Crystal record: Cu2V3TaO8 (R-3m)

The starting structure is that of Li2Cr3SbO8 (R-3m), with Cr replaced by V, Sb replaced by Ta, and Li replaced by Cu.

VASP relaxed the atoms and the lattice in PBE+U, with PBE PAW potentials (O, V_pv, Cu, Ta_pv), a 520 eV cutoff, Gaussian smearing of 0.05 eV, U = 3.25 eV on V d and 5×5×5 k-points along the computed cell's own vectors. r2SCAN was run once at that geometry, with no U, from the same starting spins. The spins are collinear and spin–orbit coupling is left out, so no moment has an orbital part. An atom's moment is the part within a sphere round it, so the atoms' moments needn't add up to the cell's. In a test, such moments on V to Ni lay typically 0.2 to 0.4 μB from measured ordered moments. In a test, a search of spin orders like the one below ended with antiparallel spins for three in four known antiferromagnets, and with parallel ones for seven in eight ferromagnets.

Computing times, on virtual CPUs of a shared server
Method | k-points | Work | Runs | Total CPU time
PBE+U (VASP) | 5×5×5 | 1 cell of 14 atoms, relaxed | 6 | 3.6 h
r2SCAN (VASP) | 5×5×5 | 1 cell of 14 atoms, fixed geometry | 1 | 25 min
A total includes any relaxation, mostly from another method's geometry, and further runs for band edges, spin states, other properties or references, whose cells and meshes can differ.

The PBE+U formation energy is against the pure elements, each relaxed by the same method but with no U on V. It includes the fitted corrections of Wang et al. (2021) that the Materials Project uses: −0.687 eV for each O and −1.700 eV for each V. In a test on known compounds, such values lay typically 0.05 eV per atom from measured enthalpies, and over 0.18 in one case of ten. It doesn't show whether the crystal is stable against other compounds.

The crystal is trigonal (R-3m). Its 14-atom cell in JSON:
{"lattice_angstrom": [[3.0473, 1.7593, 5.0504], [-3.0473, 1.7593, 5.0504], [0.0, -3.5187, 5.0504]], "species": ["O", "O", "O", "O", "O", "O", "O", "O", "V", "V", "V", "Cu", "Cu", "Ta"], "fractional": [[0.7336, 0.7336, 0.7336], [0.2664, 0.2664, 0.2664], [0.2851, 0.733, 0.733], [0.733, 0.2851, 0.733], [0.733, 0.733, 0.2851], [0.267, 0.267, 0.7149], [0.267, 0.7149, 0.267], [0.7149, 0.267, 0.267], [0.5, 0.5, 0.0], [0.5, 0.0, 0.5], [0.0, 0.5, 0.5], [0.867, 0.867, 0.867], [0.133, 0.133, 0.133], [0.5, 0.5, 0.5]]}

Spin moments in μB, in the same order of atoms:
PBE+U: −0.04 −0.04 0.00 0.00 0.00 0.00 0.00 0.00 1.90 1.90 1.90 −0.01 −0.01 0.00
r2SCAN: −0.05 −0.05 0.01 0.01 0.01 0.01 0.01 0.01 1.88 1.88 1.88 −0.05 −0.05 0.04

Property | Method and value
Net spin moment of the 14-atom cell | PBE+U gives 6.00 μB, r2SCAN gives 6.00 μB
Formation energy | PBE+U gives −2.253 eV/atom
Volume | PBE+U gives 11.60 Å³ per atom

In PBE+U the state given has parallel spins, and a gap at the computed k-points. Its spins started with sizes of 3 μB on V and 1 μB on Cu. The crystal was first relaxed from a start with parallel spins, and two other patterns of signs were then tried at that geometry. The first state is the one given. The nearest other had antiparallel spins that cancel, and lay within 1 meV per atom of V of it, above or below. So small a difference leaves the true order open. The relaxation kept the symmetry of the atoms and their starting spins. Any distortions of under 0.02 Å were then averaged out.